Crystal record: CsCrOF3 (Pbam)

The starting structure is that of CsVOF3 (Pbam), with V replaced by Cr.

Method
VASP relaxed the atoms and the lattice in PBE+U, with PBE PAW potentials (O, F, Cr_pv, Cs_sv), a 520 eV cutoff, Gaussian smearing of 0.05 eV, U = 3.7 eV on Cr d and 3×2×6 k-points along the computed cell's own vectors. r2SCAN was run once at that geometry, with no U, from the same starting spins. Its potential for Cr has the 3p shell in the core. The spins are collinear and spin–orbit coupling is left out, so no moment has an orbital part. An atom's moment is the part within a sphere round it, so the atoms' moments needn't add up to the cell's. In a test, such moments on V to Ni lay typically 0.2 to 0.4 μB from measured ordered moments. In a test, a search of spin orders like the one below ended with antiparallel spins for three in four known antiferromagnets, and with parallel ones for seven in eight ferromagnets.

Computing times, on virtual CPUs of a shared Intel Xeon server
Method | k-points | Work | Runs | Total CPU time
PBE+U (VASP) | 3×2×6 | 1 cell of 24 atoms, relaxed | 8 | 6.3 h
r2SCAN (VASP) | 3×2×6 | 1 cell of 24 atoms, fixed geometry | 1 | 2.6 h
A total includes any relaxation, mostly from another method's geometry, and further runs for band edges, spin states, other properties or references, whose cells and meshes can differ.

The PBE+U formation energy is against the pure elements, each relaxed by the same method but with no U on Cr. It includes the fitted corrections of Wang et al. (2021) that the Materials Project uses: −0.687 eV for each O, −0.462 eV for each F and −1.999 eV for each Cr. In a test on known compounds, such values lay typically 0.05 eV per atom from measured enthalpies, and over 0.18 in one case of ten. It doesn't show whether the crystal is stable against other compounds.

Structure
The crystal is orthorhombic (Pbam). Its 24-atom cell in POSCAR format:
CsCrOF3
1.0
9.2479 0 0
0 11.7337 0
0 0 3.9635
O F Cr Cs
4 12 4 4
Direct
0.6646 0.9657 0
0.3354 0.0343 0
0.1646 0.5343 0
0.8354 0.4657 0
0.954 0.9003 0
0.046 0.0997 0
0.454 0.5997 0
0.546 0.4003 0
0.8419 0.0394 0.5
0.1581 0.9606 0.5
0.3419 0.4606 0.5
0.6581 0.5394 0.5
0.7742 0.1835 0
0.2258 0.8165 0
0.2742 0.3165 0
0.7258 0.6835 0
0.3252 0.4705 0
0.6748 0.5295 0
0.8252 0.0295 0
0.1748 0.9705 0
0.0024 0.3079 0.5
0.9976 0.6921 0.5
0.5024 0.1921 0.5
0.4976 0.8079 0.5

Spin moments in μB, in the same order of atoms:
PBE+U: −0.16 0.16 −0.16 0.16 0.00 0.00 0.00 0.00 0.01 −0.01 0.01 −0.01 −0.01 0.01 −0.01 0.01 2.15 −2.15 2.15 −2.15 0.00 0.00 0.00 0.00
r2SCAN: −0.14 0.14 −0.14 0.14 0.00 0.00 0.00 0.00 0.02 −0.02 0.02 −0.02 0.01 −0.01 0.01 −0.01 2.07 −2.07 2.07 −2.07 0.00 0.00 0.00 0.00

Results
Net spin moment of the 24-atom cell: PBE+U gives 0.00 μB, r2SCAN gives 0.00 μB
Formation energy: PBE+U gives −2.649 eV/atom
Volume: PBE+U gives 17.92 Å³ per atom

In PBE+U the state given has antiparallel spins that cancel, and a gap at the computed k-points. Its spins started with sizes of 4 μB on Cr. The crystal was first relaxed from a start with parallel spins, and two other patterns of signs were then tried at that geometry. The lower lay 2 meV per atom of Cr below the first state, so it was relaxed in its turn and is the one given. The first had parallel spins, with a net moment of 8.00 μB for this cell. So small a difference leaves the true order open. The relaxation kept the symmetry of the atoms and their starting spins. Any distortions of under 0.02 Å were then averaged out.